Crystal record: Pd6Ge2Sb (P-62m)

The starting structure is a calculated one from the Alexandria database (agm003492343).

How was it computed?
We optimised the atoms and lattice with plane-wave r2SCAN in our DFT code, keeping the symmetry. For comparison we relaxed it with PBEsol (our DFT code) and the machine-learned potential PET-OMat-S.

Computing times, on virtual CPUs of a shared AMD EPYC server
Method | k-points | One run
r2SCAN (our DFT code) | 5×5×10 | 62 s on 1 CPU
r2SCAN (VASP) | 5×5×10 | not given
PBEsol (our DFT code) | 5×5×10 | 36 s on 1 CPU
MS0 (VASP) | 5×5×10 | not given
r2SCAN+SOC (our DFT code) | 5×5×10 | 70 s on 2 CPUs
HSE06 (our DFT code) | 5×5×10 | 57 s on 8 CPUs
HSE03 (our DFT code) | 5×5×10 | 48 s on 8 CPUs
PET-OMat-S | n/a | under 1 s on 1 CPU
One run is the wall time to compute the 9-atom cell from scratch, at fixed geometry with those k-points, plus any analysis of its bands, orbitals and charges, which differs between methods.

The density of states is a broadened average over interpolated bands, and can be 20% or more from the value at the Fermi level itself.

What does the calculation predict?
Property | r2SCAN | PBEsol | PET-OMat-S
Formation energy (eV/atom) | −0.467 | −0.512 | −0.476
Volume per atom (Å³) | 15.91 | 15.44 | 16.23
Bulk modulus (GPa) | n/a | 166 | 138
Density of states at E_F (states/eV per atom) | 0.15 | 0.17 | n/a
Shear modulus (GPa) | n/a | 46 | 37
Debye temperature from elasticity (K) | n/a | 279 | 253
Highest phonon at Γ (cm⁻¹) | n/a | 226 | 215

It has no band gap in r2SCAN. It has none in HSE06 or HSE03 either.

What is known of its stability?
At 0 K, PBEsol finds no imaginary vibration at the zone centre.

Where are the atoms?
The crystal is hexagonal (P-62m). Its primitive cell in fractional coordinates:
a, b, c = 7.029, 7.029, 3.347 Å; α, β, γ = 90°, 90°, 120°
Ge 0.3333 0.6667 0
Ge 0.6667 0.3333 0
Pd 0.2985 0 0
Pd 0.7015 0.7015 0
Pd 0 0.2985 0
Pd 0.6192 0 0.5
Pd 0.3808 0.3808 0.5
Pd 0 0.6192 0.5
Sb 0 0 0.5